Relaxed structures: MgGeO3

In MgGeO3, every Mg atom was replaced by Zn or Sn. Each began in the structure of MgGeO3, and the atoms and the lattice relaxed within its symmetry.

ZnGeO3 (C2/c), relaxed in PBE (VASP):
{"group": "C2/c", "cell": {"a": 10.24, "b": 9.564, "c": 5.512, "beta": 111.27}, "sites": [["Ge", "8f", 0.197, 0.4131, 0.2415], ["O", "8f", 0.1163, 0.0847, 0.6328], ["O", "8f", 0.1187, 0.2524, 0.1123], ["O", "8f", 0.1372, 0.4538, 0.4992], ["Zn", "4e", 0, 0.1112, 0.25], ["Zn", "4e", 0, 0.2281, 0.75]]}
